Relaxed structures: BaPbZr2O6

The amount of F in BaPbZr2O6 was varied, by putting it in place of one O atom (2-fold site) in cells of 20 and 10 atoms. In each cell the atoms and the lattice relaxed.

BaPbZr2O6 (Pmm2), relaxed in revTPSS (VASP):
{"group": "Pmm2", "cell": {"a": 4.187, "b": 8.363, "c": 4.226}, "sites": [["Ba", "1b", 0, 0.5, 0.948], ["O", "1c", 0.5, 0, 0.5214], ["O", "1d", 0.5, 0.5, 0.4719], ["O", "2g", 0, 0.2423, 0.4951], ["O", "2h", 0.5, 0.26, 0.9693], ["Pb", "1a", 0, 0, 0.8545], ["Zr", "2h", 0.5, 0.2492, 0.4474]]}

BaPbZr2O6 (Pmm2), relaxed in revPBE (SIESTA):
{"group": "Pmm2", "cell": {"a": 4.235, "b": 8.461, "c": 4.277}, "sites": [["Ba", "1b", 0, 0.5, 0.9477], ["O", "1c", 0.5, 0, 0.5125], ["O", "1d", 0.5, 0.5, 0.4726], ["O", "2g", 0, 0.2461, 0.4921], ["O", "2h", 0.5, 0.258, 0.9732], ["Pb", "1a", 0, 0, 0.8617], ["Zr", "2h", 0.5, 0.2497, 0.4473]]}

F substituting for O (2-fold site) in BaPbZr2O6 (Pmm2), 8.33% F, relaxed in PBE (Quantum ESPRESSO):
{"group": "Amm2", "cell": {"a": 8.518, "b": 8.417, "c": 8.471}, "sites": [["Ba", "4e", 0.5, 0.2442, 0.2734], ["F", "2a", 0, 0, 0.9655], ["O", "2a", 0, 0, 0.4968], ["O", "2b", 0.5, 0, 0.035], ["O", "2b", 0.5, 0, 0.5065], ["O", "4c", 0.2494, 0, 0.2708], ["O", "4c", 0.2808, 0, 0.7719], ["O", "8f", 0.2542, 0.2489, 0.0212], ["Pb", "4d", 0, 0.2011, 0.2837], ["Zr", "4c", 0.2533, 0, 0.5299], ["Zr", "4c", 0.2577, 0, 0.0161]]}

F substituting for O (2-fold site) in BaPbZr2O6 (Pmm2), 8.33% F, relaxed in revPBE (SIESTA):
{"group": "Amm2", "cell": {"a": 8.571, "b": 8.459, "c": 8.51}, "sites": [["Ba", "4e", 0.5, 0.2444, 0.273], ["F", "2a", 0, 0, 0.9646], ["O", "2a", 0, 0, 0.4995], ["O", "2b", 0.5, 0, 0.0355], ["O", "2b", 0.5, 0, 0.5066], ["O", "4c", 0.2491, 0, 0.2712], ["O", "4c", 0.2808, 0, 0.7722], ["O", "8f", 0.2544, 0.2486, 0.0226], ["Pb", "4d", 0, 0.2032, 0.28], ["Zr", "4c", 0.2527, 0, 0.5295], ["Zr", "4c", 0.2583, 0, 0.0159]]}

F substituting for O (2-fold site) in BaPbZr2O6 (Pmm2), 16.7% F, relaxed in PBE (Quantum ESPRESSO):
10
Lattice="-4.1693 0 0 0 0 -4.2847 0 -8.5953 0" pbc="T T T"
F -2.085 0 -2.77
Zr -2.085 -6.38 -2.3
Zr -2.085 -2.215 -2.3
O -2.085 -4.298 -2.178
O 0 -6.573 -2.102
O 0 -2.023 -2.102
Pb 0 0 -0.54
Ba 0 -4.298 -0.15
O -2.085 -6.186 -0.021
O -2.085 -2.409 -0.021

F substituting for O (2-fold site) in BaPbZr2O6 (Pmm2), 16.7% F, relaxed in revTPSS (VASP):
10
Lattice="-4.165 0 0 0 0 -4.221 0 -8.4714 0" pbc="T T T"
F -2.083 0 -2.785
Zr -2.083 -6.315 -2.224
O -2.083 -4.236 -2.153
Zr -2.083 -2.156 -2.224
O 0 -6.518 -2.095
O 0 -1.954 -2.095
Pb 0 0 -0.498
Ba 0 -4.236 -0.106
O -2.083 -6.1 -0.044
O -2.083 -2.371 -0.044

F substituting for O (2-fold site) in BaPbZr2O6 (Pmm2), 16.7% F, relaxed in revPBE (SIESTA):
10
Lattice="-4.1784 0 0 0 0 -4.3266 0 -8.7013 0" pbc="T T T"
F -2.089 0 -2.754
Zr -2.089 -6.44 -2.348
Zr -2.089 -2.262 -2.348
O -2.089 -4.351 -2.204
O 0 -6.604 -2.114
O 0 -2.098 -2.114
Pb 0 0 -0.529
Ba 0 -4.351 -0.175
O -2.089 -6.264 -0.019
O -2.089 -2.437 -0.019
